Crystal record: SrYAg2 (P4/mmm)

SrYAg2 was built from SrCaAg2 (P4/mmm) by replacing Ca by Y.

Method
We optimised the atoms and lattice with plane-wave r2SCAN in our DFT code, keeping the symmetry. For comparison we relaxed it with PBEsol (our DFT code).

Computing times, on virtual CPUs of a shared AMD EPYC server
Method | k-points | One run
r2SCAN (our DFT code) | 11×11×5 | 30 s on 1 CPU
PBEsol (our DFT code) | 11×11×5 | 25 s on 1 CPU
TPSS (Quantum ESPRESSO) | 11×11×5 | not given
MS-B86bl (VASP) | 11×11×5 | not given
HSE06 (our DFT code) | 9×9×4 | 37 s on 4 CPUs
HSEsol (our DFT code) | 9×9×4 | 36 s on 4 CPUs
One run is the wall time to compute the 4-atom cell from scratch, at fixed geometry with those k-points, plus any analysis of its bands, orbitals and charges, which differs between methods.

The plasma energy is the unscreened one, from the bands' slopes on the Fermi surface, which was sampled on a fine grid of its own, and not on the k-mesh. It is not the plasmon's energy, which is shifted by transitions between bands. Among metals that have been measured, Drude fits to optical data mostly come within 10% of such values for simple and noble metals. They are up to about 40% lower for transition metals and their compounds, and lower still for strongly correlated ones. The mean over directions is a root mean square. The resistivity is only the part that phonons cause in a perfect, ordered crystal, by the Boltzmann equation with harmonic phonons and no thermal expansion. In tests, half of 74 compounds measured 1.1 to 2 times r2SCAN's value, or 1.2 to 2.1 times PBEsol's, in part from their defects. A quarter measured more, carbides often several times as much, and a few about a third less than was computed. The mean over directions is the inverse of the mean conductivity, and is near a polycrystal's value.

Structure
{"space_group": "P4/mmm (No. 123)", "abc_angstrom": [3.739, 3.739, 7.601], "angles": [90, 90, 90], "sites": [["Y", "1b", 0, 0, 0.5], ["Sr", "1a", 0, 0, 0], ["Ag", "2h", 0.5, 0.5, 0.2914]]}

Properties
Property | Method and value
Formation energy (eV/atom) | r2SCAN gives −0.282, PBEsol gives −0.286
Volume per atom (Å³) | r2SCAN gives 26.57, PBEsol gives 25.56
Resistivity from phonons at 300 K (mean over directions), in μΩ cm | r2SCAN gives 21.0, PBEsol gives 20.2
Drude plasma energy (mean over directions), in eV | r2SCAN gives 4.77, PBEsol gives 4.68

It has no band gap in r2SCAN. It has none in HSE06 or HSEsol either.

Stability
At 0 K, r2SCAN finds no imaginary vibration in a supercell of 128 atoms.